Relaxed structures: SnGe3O8

A uniaxial stress strained SnGe3O8 along [001]. Positive strain is tensile. Indices refer to the conventional cell of the ordered crystal (C2/m). On the tetragonal axes of the simpler crystal in which Ge and Sn aren't told apart, [001] is of the type <100>. The atoms and the rest of the lattice relaxed, so that the only stress is the imposed one.

SnGe3O8 (C2/m), -1% uniaxial strain along [001], relaxed in LDA (GPAW):
{"group": "C2/m", "cell": {"a": 8.943, "b": 5.924, "c": 4.44, "beta": 90.71}, "sites": [["Ge", "2b", 0, 0.5, 0], ["Ge", "4f", 0.25, 0.25, 0.5], ["O", "4i", 0.1537, 0, 0.6712], ["O", "4i", 0.1582, 0.5, 0.7074], ["O", "8j", 0.099, 0.2654, 0.2021], ["Sn", "2a", 0, 0, 0]]}

SnGe3O8 (C2/m), -0.5% uniaxial strain along [001], relaxed in LDA (GPAW):
{"group": "C2/m", "cell": {"a": 8.916, "b": 5.92, "c": 4.462, "beta": 90.71}, "sites": [["Ge", "2b", 0, 0.5, 0], ["Ge", "4f", 0.25, 0.25, 0.5], ["O", "4i", 0.1527, 0, 0.6693], ["O", "4i", 0.1574, 0.5, 0.7055], ["O", "8j", 0.0999, 0.2655, 0.2002], ["Sn", "2a", 0, 0, 0]]}

SnGe3O8 (C2/m), +1% uniaxial strain along [001], relaxed in LDA (GPAW):
{"group": "C2/m", "cell": {"a": 8.84, "b": 5.905, "c": 4.53, "beta": 90.69}, "sites": [["Ge", "2b", 0, 0.5, 0], ["Ge", "4f", 0.25, 0.25, 0.5], ["O", "4i", 0.15, 0, 0.6645], ["O", "4i", 0.1551, 0.5, 0.7001], ["O", "8j", 0.1025, 0.2656, 0.1951], ["Sn", "2a", 0, 0, 0]]}

SnGe3O8 (C2/m), +1% uniaxial strain along [001], other dimensions held, relaxed in LDA (GPAW):
{"group": "C2/m", "cell": {"a": 8.89, "b": 5.915, "c": 4.53, "beta": 90.71}, "sites": [["Ge", "2b", 0, 0.5, 0], ["Ge", "4f", 0.25, 0.25, 0.5], ["O", "4i", 0.151, 0, 0.666], ["O", "4i", 0.1559, 0.5, 0.7012], ["O", "8j", 0.1016, 0.2655, 0.1964], ["Sn", "2a", 0, 0, 0]]}
